Crystal record: YTaN2O (Pnma)

The starting structure is a calculated one from the Open Quantum Materials Database.

How was it computed?
Our DFT code relaxed the cell in HSE06, with our DFT code's soft PAW datasets, plane waves to 420 eV, Gaussian smearing of 0.02 eV. A copy was also relaxed with r2SCAN (our DFT code) and the machine-learned potential SevenNet-l3i5.

Computing times, on virtual CPUs of a shared Intel Xeon server
Method | k-points | One run
HSE06 (our DFT code) | 4×3×4 | 2.1 min on 2 CPUs
HSE06 (VASP) | 3×2×3 | not given
r2SCAN (our DFT code) | 4×3×4 | 71 s on 1 CPU
r2SCAN+rVV10 (our DFT code) | 4×3×4 | 51 s on 1 CPU
TM (VASP) | 4×3×4 | not given
SevenNet-l3i5 | n/a | 1.7 s on 1 CPU
One run is the wall time to compute the 20-atom cell from scratch, at fixed geometry with those k-points, plus any analysis of its bands, orbitals and charges, which differs between methods. Semilocal runs correct the energies, forces and stresses of HSE06 (VASP) for a coarse k-mesh, and a single run's time leaves them out.

What does the calculation predict?
Property | HSE06 | r2SCAN | SevenNet-l3i5
Band gap (eV) | 2.10 | 1.46 | n/a
Formation energy (eV/atom) | −2.052 | −2.203 | −1.947
Volume per atom (Å³) | 12.16 | 12.25 | 12.53
Bulk modulus (GPa) | n/a | n/a | 212
Harmonic-mean electron mass (m_e) | n/a | 0.353 | n/a

In HSE06 the gap is direct; the valence edge is mainly N p; the conduction edge is mainly Ta d.

What has been measured?
The measured band gap is 2.1 eV (Zou et al., 2023), while HSE06 gives 2.10 eV.

What is known of its stability?
At 0 K, PBEsol in our DFT code finds it unstable, with imaginary vibration at the zone centre (down to 97i cm⁻¹).

Where are the atoms?
data_YTaN2O
_symmetry_space_group_name_H-M 'Pnma'
_symmetry_Int_Tables_number 62
_cell_length_a 5.683
_cell_length_b 7.792
_cell_length_c 5.494
_cell_angle_alpha 90
_cell_angle_beta 90
_cell_angle_gamma 90
loop_
_atom_site_label
_atom_site_fract_x
_atom_site_fract_y
_atom_site_fract_z
N1 0.2911 0.0588 0.2083
O1 0.0359 0.75 0.1135
Y1 0.0541 0.25 0.4765
Ta1 0 0 0

Y has 4 N at 2.34 to 2.49 and 2 O at 2.31 to 2.45 Å; Ta has 4 N at 2.05 to 2.06 and 2 O at 2.06 Å.